Crystal record: Fe4Al3Si (P4/mmm)

The starting structure is a calculated one from the Alexandria database (agm005983089).

VASP relaxed the cell in PBEsol, with PBE PAW potentials (Al, Si, Fe), a 450 eV cutoff, Gaussian smearing of 0.1 eV. A copy was also relaxed with the machine-learned potential MACE-MPA-0.

Computing times, on virtual CPUs of a shared AMD EPYC server
Method | k-points | One run
PBEsol (VASP) | 14×14×4 | not given
MGGAC (VASP) | 14×14×4 | not given
MACE-MPA-0 | n/a | under 1 s on 1 CPU
PBEsol+DMFT (w2dynamics) | 12×12×4 | 11 min on 8 CPUs
One run is the wall time to compute the 8-atom cell from scratch, at fixed geometry with those k-points, plus any analysis of its bands, orbitals and charges, which differs between methods. DMFT's k-points and times are for primitive cells, which can have fewer atoms, and one run covers its bands and all the iterations of its loop.

The anisotropy is the energy with the spins across an axis, as a mean over such directions, less that with them along it. Here that axis is the crystal's main axis of symmetry. It is the spin-orbit part alone, with no dipolar or shape energy, for a perfectly ordered crystal at 0 K, from the magnetic force theorem on a finer k-mesh than the one listed (in the first method, 23×23×6). In tests on 17 metals, PBEsol gave the measured sign for 16, but came within a factor of two for only 10. The spins were started parallel, and another order may lie lower.

The crystal is tetragonal (P4/mmm). Its primitive cell in JSON:
{"lattice_angstrom": [[2.8068, 0.0, 0.0], [0.0, 2.8068, 0.0], [0.0, 0.0, 11.3194]], "species": ["Al", "Al", "Al", "Si", "Fe", "Fe", "Fe", "Fe"], "fractional": [[0.5, 0.5, 0.0], [0.5, 0.5, 0.2543], [0.5, 0.5, 0.7457], [0.5, 0.5, 0.5], [0.0, 0.0, 0.1274], [0.0, 0.0, 0.8726], [0.0, 0.0, 0.3853], [0.0, 0.0, 0.6147]]}

At 0 K, MACE-MPA-0 finds no imaginary vibration in a supercell of 32 atoms.

Property | PBEsol | MACE-MPA-0
Formation energy (eV/atom) | −0.462 | −0.391
Spin moment per atom (μB) | 0.20 | n/a
Volume per atom (Å³) | 11.15 | 11.26
Magnetocrystalline anisotropy (positive for an easy axis), in meV/atom | −0.011 | n/a

It has no band gap in PBEsol, and the states at the Fermi level are mainly Fe d. Dynamical mean-field theory (PBEsol+DMFT in w2dynamics; U = 6.6 eV and J = 0.82 eV on Fe d) describes the paramagnet at 600 K. Such results depend on U and J. The paramagnet is a Fermi liquid. It has a mass enhancement of 1.6 and no large unscreened d moment.